Relaxed structures: TiMnCoGa

Biaxial strain was applied to TiMnCoGa in the (001) plane. Positive strain is tensile. The atoms and the rest of the lattice relaxed, so that the only stress is the imposed one.

TiMnCoGa (F-43m), spin-polarized, relaxed in LDA (GPAW):
{"group": "F-43m", "cell": {"a": 5.734}, "sites": [["Co", "4d", 0.25, 0.25, 0.75], ["Ga", "4b", 0, 0, 0.5], ["Mn", "4c", 0.25, 0.25, 0.25], ["Ti", "4a", 0, 0, 0]]}

TiMnCoGa (F-43m), -0.8% biaxial strain in the (001) plane, spin-polarized, relaxed in PBEsol (VASP):
{"group": "I-4m2", "cell": {"a": 4.054, "c": 5.829}, "sites": [["Co", "2c", 0, 0.5, 0.25], ["Ga", "2b", 0, 0, 0.5], ["Mn", "2d", 0, 0.5, 0.75], ["Ti", "2a", 0, 0, 0]]}

TiMnCoGa (F-43m), -0.8% biaxial strain in the (001) plane, spin-polarized, relaxed in r2SCAN (GPAW) (doubtful):
{"group": "I-4m2", "cell": {"a": 4.213, "c": 6.084}, "sites": [["Co", "2c", 0, 0.5, 0.25], ["Ga", "2b", 0, 0, 0.5], ["Mn", "2d", 0, 0.5, 0.75], ["Ti", "2a", 0, 0, 0]]}

TiMnCoGa (F-43m), -1.6% biaxial strain in the (001) plane, spin-polarized, relaxed in PBEsol (VASP):
{"group": "I-4m2", "cell": {"a": 4.022, "c": 5.882}, "sites": [["Co", "2c", 0, 0.5, 0.25], ["Ga", "2b", 0, 0, 0.5], ["Mn", "2d", 0, 0.5, 0.75], ["Ti", "2a", 0, 0, 0]]}

TiMnCoGa (F-43m), -1.6% biaxial strain in the (001) plane, spin-polarized, relaxed in r2SCAN (GPAW) (doubtful):
{"group": "I-4m2", "cell": {"a": 4.179, "c": 6.166}, "sites": [["Co", "2c", 0, 0.5, 0.25], ["Ga", "2b", 0, 0, 0.5], ["Mn", "2d", 0, 0.5, 0.75], ["Ti", "2a", 0, 0, 0]]}

TiMnCoGa (F-43m), -2.4% biaxial strain in the (001) plane, spin-polarized, relaxed in PBEsol (VASP):
{"group": "I-4m2", "cell": {"a": 3.989, "c": 5.94}, "sites": [["Co", "2c", 0, 0.5, 0.25], ["Ga", "2b", 0, 0, 0.5], ["Mn", "2d", 0, 0.5, 0.75], ["Ti", "2a", 0, 0, 0]]}

TiMnCoGa (F-43m), -2.4% biaxial strain in the (001) plane, spin-polarized, relaxed in LDA (GPAW):
{"group": "I-4m2", "cell": {"a": 3.957, "c": 5.892}, "sites": [["Co", "2c", 0, 0.5, 0.25], ["Ga", "2b", 0, 0, 0.5], ["Mn", "2d", 0, 0.5, 0.75], ["Ti", "2a", 0, 0, 0]]}

TiMnCoGa (F-43m), -2.4% biaxial strain in the (001) plane, spin-polarized, relaxed in r2SCAN (GPAW) (doubtful):
{"group": "I-4m2", "cell": {"a": 4.145, "c": 6.251}, "sites": [["Co", "2c", 0, 0.5, 0.25], ["Ga", "2b", 0, 0, 0.5], ["Mn", "2d", 0, 0.5, 0.75], ["Ti", "2a", 0, 0, 0]]}

TiMnCoGa (F-43m), -2.4% biaxial strain in the (001) plane, other dimensions held, spin-polarized, relaxed in PBEsol (VASP):
{"group": "I-4m2", "cell": {"a": 3.989, "c": 5.78}, "sites": [["Co", "2c", 0, 0.5, 0.25], ["Ga", "2b", 0, 0, 0.5], ["Mn", "2d", 0, 0.5, 0.75], ["Ti", "2a", 0, 0, 0]]}

TiMnCoGa (F-43m), -2.4% biaxial strain in the (001) plane, other dimensions held, spin-polarized, relaxed in r2SCAN (GPAW) (doubtful):
{"group": "I-4m2", "cell": {"a": 4.145, "c": 6.006}, "sites": [["Co", "2c", 0, 0.5, 0.25], ["Ga", "2b", 0, 0, 0.5], ["Mn", "2d", 0, 0.5, 0.75], ["Ti", "2a", 0, 0, 0]]}
